Relaxed structures: RuPd2Co3Si3

Shear strain was applied to RuPd2Co3Si3 between [001] and [100]. The strain is the decrease of the right angle between them, in hundredths of a radian. Indices refer to the conventional cell of the ordered crystal (Amm2). On the hexagonal axes of the simpler crystal in which Ru and Pd aren't told apart, [001] is of the type <11-20> and [100] is of the type <0001>. Only the atoms relaxed in the strained cells.

RuPd2Co3Si3 (Amm2), spin-polarized, relaxed in PBEsol (VASP):
{"group": "Amm2", "cell": {"a": 3.656, "b": 10.019, "c": 5.938}, "sites": [["Co", "2a", 0, 0, 0.7551], ["Co", "4d", 0, 0.1252, 0.1223], ["Pd", "4e", 0.5, 0.2045, 0.7931], ["Ru", "2b", 0.5, 0, 0.4128], ["Si", "2b", 0.5, 0, 0.0118], ["Si", "4d", 0, 0.1629, 0.4948]]}

RuPd2Co3Si3 (Amm2), +0.75% shear strain between [001] and [100], spin-polarized, relaxed in PBEsol (VASP):
{"group": "Cm", "cell": {"a": 5.938, "b": 10.019, "c": 3.656, "beta": 90.43}, "sites": [["Co", "2a", 0.2449, 0, 0.0007], ["Co", "4b", 0.3777, 0.3748, 0], ["Pd", "4b", 0.2069, 0.2045, 0.4997], ["Ru", "2a", 0.0872, 0.5, 0.5003], ["Si", "2a", 0.4881, 0.5, 0.5004], ["Si", "4b", 0.0052, 0.3371, 0.9996]]}

RuPd2Co3Si3 (Amm2), +1.5% shear strain between [001] and [100], spin-polarized, relaxed in PBEsol (VASP):
{"group": "Cm", "cell": {"a": 5.939, "b": 10.019, "c": 3.657, "beta": 90.86}, "sites": [["Co", "2a", 0.245, 0, 0.0014], ["Co", "4b", 0.3777, 0.3748, 0.0001], ["Pd", "4b", 0.2069, 0.2045, 0.4994], ["Ru", "2a", 0.0872, 0.5, 0.5006], ["Si", "2a", 0.4881, 0.5, 0.5008], ["Si", "4b", 0.0053, 0.3371, 0.9991]]}

RuPd2Co3Si3 (Amm2), +2.25% shear strain between [001] and [100], spin-polarized, relaxed in PBEsol (VASP):
{"group": "Cm", "cell": {"a": 5.939, "b": 10.019, "c": 3.657, "beta": 91.29}, "sites": [["Co", "2a", 0.245, 0, 0.002], ["Co", "4b", 0.3777, 0.3748, 0.0001], ["Pd", "4b", 0.2069, 0.2045, 0.4991], ["Ru", "2a", 0.0871, 0.5, 0.501], ["Si", "2a", 0.4881, 0.5, 0.5012], ["Si", "4b", 0.0053, 0.3371, 0.9987]]}
